Relaxed structures: KHF2

In KHF2, a fraction x of the K atoms was replaced by Na. Every composition used one cell of 12 atoms with 3 of these sites, and the atoms and the lattice relaxed.

KHF2 (started in R-3m), relaxed in LDA (VASP):
{"group": "C2/m", "cell": {"a": 6.777, "b": 3.913, "c": 5.24, "beta": 115.56}, "sites": [["F", "4i", 0.0803, 0.5, 0.7412], ["H", "2d", 0, 0.5, 0.5], ["K", "2a", 0, 0, 0]]}

KHF2 (R-3m), relaxed in r2SCAN+D4 (our DFT code):
{"group": "R-3m", "cell": {"a": 4.042, "c": 14.315}, "sites": [["F", "6c", 0, 0, 0.4207], ["H", "3b", 0, 0, 0.5], ["K", "3a", 0, 0, 0]]}

K2NaH3F6 (C2/m), relaxed in PBEsol (our DFT code):
{"group": "C2/m", "cell": {"a": 6.69, "b": 11.573, "c": 5.215, "beta": 116.08}, "sites": [["F", "4i", 0.1085, 0.5, 0.7412], ["F", "8j", 0.0623, 0.1493, 0.7422], ["H", "2d", 0, 0.5, 0.5], ["H", "4h", 0, 0.1478, 0.5], ["K", "4g", 0, 0.3327, 0], ["Na", "2a", 0, 0, 0]]}

K2NaH3F6 (C2/m), relaxed in LDA (VASP):
{"group": "C2/m", "cell": {"a": 6.444, "b": 11.145, "c": 5.158, "beta": 116.29}, "sites": [["F", "4i", 0.1098, 0.5, 0.7444], ["F", "8j", 0.0579, 0.1479, 0.7433], ["H", "2d", 0, 0.5, 0.5], ["H", "4h", 0, 0.146, 0.5], ["K", "4g", 0, 0.3323, 0], ["Na", "2a", 0, 0, 0]]}

K2NaH3F6 (C2/m), relaxed in r2SCAN+D4 (our DFT code):
{"group": "C2/m", "cell": {"a": 6.637, "b": 11.48, "c": 5.24, "beta": 117.43}, "sites": [["F", "4i", 0.1083, 0.5, 0.7423], ["F", "8j", 0.0527, 0.1474, 0.7391], ["H", "2d", 0, 0.5, 0.5], ["H", "4h", 0, 0.1458, 0.5], ["K", "4g", 0, 0.3326, 0], ["Na", "2a", 0, 0, 0]]}

KNa2H3F6 (C2/m), relaxed in PBEsol (our DFT code):
{"group": "C2/m", "cell": {"a": 6.339, "b": 10.98, "c": 5.103, "beta": 114.81}, "sites": [["F", "4i", 0.0441, 0, 0.7414], ["F", "8j", 0.0974, 0.3151, 0.7458], ["H", "2c", 0, 0, 0.5], ["H", "4h", 0, 0.3142, 0.5], ["K", "2b", 0, 0.5, 0], ["Na", "4g", 0, 0.1662, 0]]}

KNa2H3F6 (C2/m), relaxed in r2SCAN+D4 (our DFT code):
{"group": "C2/m", "cell": {"a": 6.244, "b": 10.818, "c": 5.091, "beta": 114.81}, "sites": [["F", "4i", 0.0358, 0, 0.738], ["F", "8j", 0.0988, 0.3127, 0.7446], ["H", "2c", 0, 0, 0.5], ["H", "4h", 0, 0.3118, 0.5], ["K", "2b", 0, 0.5, 0], ["Na", "4g", 0, 0.166, 0]]}

NaHF2 (R-3m), relaxed in r2SCAN (our DFT code):
{"group": "R-3m", "cell": {"a": 3.426, "c": 13.711}, "sites": [["F", "6c", 0, 0, 0.4172], ["H", "3b", 0, 0, 0.5], ["Na", "3a", 0, 0, 0]]}

NaHF2 (started in R-3m), relaxed in LDA (VASP):
{"group": "C2/m", "cell": {"a": 5.783, "b": 3.339, "c": 4.927, "beta": 112.98}, "sites": [["F", "4i", 0.0839, 0.5, 0.7512], ["H", "2d", 0, 0.5, 0.5], ["Na", "2a", 0, 0, 0]]}

NaHF2 (R-3m), relaxed in r2SCAN+D4 (our DFT code):
{"group": "R-3m", "cell": {"a": 3.415, "c": 13.704}, "sites": [["F", "6c", 0, 0, 0.4172], ["H", "3b", 0, 0, 0.5], ["Na", "3a", 0, 0, 0]]}
